Relaxed structures: Pt3Al

In Pt3Al, one Al atom in 8 was replaced by Pd or Bi. All runs used one cell of 32 atoms, in which the atoms and the lattice relaxed.

Pd substituting for Al in Pt3Al (Pm-3m), 1 in 8, relaxed in r2SCAN:
{"group": "Pm-3m", "cell": {"a": 7.792}, "sites": [["Al", "1b", 0.5, 0.5, 0.5], ["Al", "3c", 0, 0.5, 0.5], ["Al", "3d", 0, 0, 0.5], ["Pd", "1a", 0, 0, 0], ["Pt", "12i", 0, 0.2531, 0.2531], ["Pt", "12j", 0.2509, 0.2509, 0.5]]}

Pd substituting for Al in Pt3Al (Pm-3m), 1 in 8, relaxed in PBEsol:
{"group": "Pm-3m", "cell": {"a": 7.758}, "sites": [["Al", "1b", 0.5, 0.5, 0.5], ["Al", "3c", 0, 0.5, 0.5], ["Al", "3d", 0, 0, 0.5], ["Pd", "1a", 0, 0, 0], ["Pt", "12i", 0, 0.2524, 0.2524], ["Pt", "12j", 0.2508, 0.2508, 0.5]]}

Pd substituting for Al in Pt3Al (Pm-3m), 1 in 8, relaxed in HSE06:
{"group": "Pm-3m", "cell": {"a": 7.771}, "sites": [["Al", "1b", 0.5, 0.5, 0.5], ["Al", "3c", 0, 0.5, 0.5], ["Al", "3d", 0, 0, 0.5], ["Pd", "1a", 0, 0, 0], ["Pt", "12i", 0, 0.2533, 0.2533], ["Pt", "12j", 0.251, 0.251, 0.5]]}

Bi substituting for Al in Pt3Al (Pm-3m), 1 in 8, relaxed in r2SCAN:
{"group": "Pm-3m", "cell": {"a": 7.84}, "sites": [["Al", "1b", 0.5, 0.5, 0.5], ["Al", "3c", 0, 0.5, 0.5], ["Al", "3d", 0, 0, 0.5], ["Bi", "1a", 0, 0, 0], ["Pt", "12i", 0, 0.2582, 0.2582], ["Pt", "12j", 0.2524, 0.2524, 0.5]]}

Bi substituting for Al in Pt3Al (Pm-3m), 1 in 8, relaxed in PBEsol:
{"group": "Pm-3m", "cell": {"a": 7.807}, "sites": [["Al", "1b", 0.5, 0.5, 0.5], ["Al", "3c", 0, 0.5, 0.5], ["Al", "3d", 0, 0, 0.5], ["Bi", "1a", 0, 0, 0], ["Pt", "12i", 0, 0.2579, 0.2579], ["Pt", "12j", 0.2522, 0.2522, 0.5]]}

Bi substituting for Al in Pt3Al (Pm-3m), 1 in 8, relaxed in HSE06:
{"group": "Pm-3m", "cell": {"a": 7.817}, "sites": [["Al", "1b", 0.5, 0.5, 0.5], ["Al", "3c", 0, 0.5, 0.5], ["Al", "3d", 0, 0, 0.5], ["Bi", "1a", 0, 0, 0], ["Pt", "12i", 0, 0.2578, 0.2578], ["Pt", "12j", 0.2524, 0.2524, 0.5]]}
